Relaxed structures: Si4CGe3

A uniaxial stress strained Si4CGe3 along [001]. Positive strain is tensile. Indices refer to the conventional cell of the ordered crystal (Pm). The atoms and the rest of the lattice relaxed, so that the only stress is the imposed one.

Si4CGe3 (Pm), relaxed in PBE (GPAW):
{"group": "Pm", "cell": {"a": 6.501, "b": 3.767, "c": 12.36, "beta": 90.45}, "sites": [["C", "1a", 0.3665, 0, 0.2958], ["C", "1a", 0.6405, 0, 0.5301], ["Ge", "1a", 0.3329, 0, 0.9665], ["Ge", "1b", 0.164, 0.5, 0.7095], ["Ge", "1b", 0.2153, 0.5, 0.243], ["Ge", "1b", 0.7942, 0.5, 0.4837], ["Ge", "1b", 0.8303, 0.5, 0.967], ["Ge", "1b", 0.832, 0.5, 0.2885], ["Si", "1a", 0.3392, 0, 0.7748], ["Si", "1a", 0.3689, 0, 0.4561], ["Si", "1a", 0.6354, 0, 0.2301], ["Si", "1a", 0.6544, 0, 0.688], ["Si", "1a", 0.6625, 0, 0.041], ["Si", "1b", 0.1718, 0.5, 0.0424], ["Si", "1b", 0.175, 0.5, 0.5172], ["Si", "1b", 0.817, 0.5, 0.7661]]}

Si4CGe3 (Pm), +1.2% uniaxial strain along [001], relaxed in PBE (GPAW):
{"group": "Pm", "cell": {"a": 6.49, "b": 3.761, "c": 12.508, "beta": 90.43}, "sites": [["C", "1a", 0.3662, 0, 0.2963], ["C", "1a", 0.6411, 0, 0.5303], ["Ge", "1a", 0.3331, 0, 0.9658], ["Ge", "1b", 0.1641, 0.5, 0.709], ["Ge", "1b", 0.2147, 0.5, 0.2428], ["Ge", "1b", 0.795, 0.5, 0.4835], ["Ge", "1b", 0.83, 0.5, 0.9667], ["Ge", "1b", 0.8313, 0.5, 0.2893], ["Si", "1a", 0.3396, 0, 0.775], ["Si", "1a", 0.3693, 0, 0.4559], ["Si", "1a", 0.6351, 0, 0.2301], ["Si", "1a", 0.6542, 0, 0.6873], ["Si", "1a", 0.662, 0, 0.0416], ["Si", "1b", 0.1718, 0.5, 0.0425], ["Si", "1b", 0.1759, 0.5, 0.5178], ["Si", "1b", 0.8166, 0.5, 0.7659]]}

Si4CGe3 (Pm), +2.4% uniaxial strain along [001], relaxed in PBE (GPAW):
{"group": "Pm", "cell": {"a": 6.479, "b": 3.754, "c": 12.656, "beta": 90.42}, "sites": [["C", "1a", 0.3658, 0, 0.2967], ["C", "1a", 0.6416, 0, 0.5304], ["Ge", "1a", 0.3334, 0, 0.9651], ["Ge", "1b", 0.1644, 0.5, 0.7086], ["Ge", "1b", 0.2138, 0.5, 0.2427], ["Ge", "1b", 0.7958, 0.5, 0.4833], ["Ge", "1b", 0.8297, 0.5, 0.9666], ["Ge", "1b", 0.8306, 0.5, 0.2902], ["Si", "1a", 0.3401, 0, 0.7752], ["Si", "1a", 0.3696, 0, 0.4557], ["Si", "1a", 0.6346, 0, 0.2301], ["Si", "1a", 0.6541, 0, 0.6866], ["Si", "1a", 0.6617, 0, 0.0423], ["Si", "1b", 0.1719, 0.5, 0.0424], ["Si", "1b", 0.1767, 0.5, 0.5185], ["Si", "1b", 0.8163, 0.5, 0.7656]]}

Si4CGe3 (Pm), +3.6% uniaxial strain along [001], relaxed in PBE (GPAW):
{"group": "Pm", "cell": {"a": 6.47, "b": 3.749, "c": 12.805, "beta": 90.39}, "sites": [["C", "1a", 0.3656, 0, 0.2972], ["C", "1a", 0.642, 0, 0.5304], ["Ge", "1a", 0.3336, 0, 0.9645], ["Ge", "1b", 0.1647, 0.5, 0.7082], ["Ge", "1b", 0.2133, 0.5, 0.2428], ["Ge", "1b", 0.7964, 0.5, 0.4831], ["Ge", "1b", 0.8294, 0.5, 0.9664], ["Ge", "1b", 0.83, 0.5, 0.291], ["Si", "1a", 0.3405, 0, 0.7753], ["Si", "1a", 0.3699, 0, 0.4556], ["Si", "1a", 0.6343, 0, 0.2302], ["Si", "1a", 0.6539, 0, 0.6858], ["Si", "1a", 0.6613, 0, 0.0429], ["Si", "1b", 0.172, 0.5, 0.0423], ["Si", "1b", 0.1773, 0.5, 0.5191], ["Si", "1b", 0.8159, 0.5, 0.7652]]}

Si4CGe3 (Pm), +3.6% uniaxial strain along [001], other dimensions held, relaxed in PBE (GPAW):
{"group": "Pm", "cell": {"a": 6.501, "b": 3.767, "c": 12.805, "beta": 90.47}, "sites": [["C", "1a", 0.366, 0, 0.2973], ["C", "1a", 0.6419, 0, 0.5306], ["Ge", "1a", 0.3335, 0, 0.9646], ["Ge", "1b", 0.1646, 0.5, 0.7084], ["Ge", "1b", 0.2132, 0.5, 0.2428], ["Ge", "1b", 0.7966, 0.5, 0.4832], ["Ge", "1b", 0.8292, 0.5, 0.9668], ["Ge", "1b", 0.8294, 0.5, 0.2908], ["Si", "1a", 0.3403, 0, 0.775], ["Si", "1a", 0.3703, 0, 0.4557], ["Si", "1a", 0.6339, 0, 0.2303], ["Si", "1a", 0.6539, 0, 0.6861], ["Si", "1a", 0.661, 0, 0.0426], ["Si", "1b", 0.1721, 0.5, 0.0418], ["Si", "1b", 0.1779, 0.5, 0.5189], ["Si", "1b", 0.8162, 0.5, 0.7651]]}
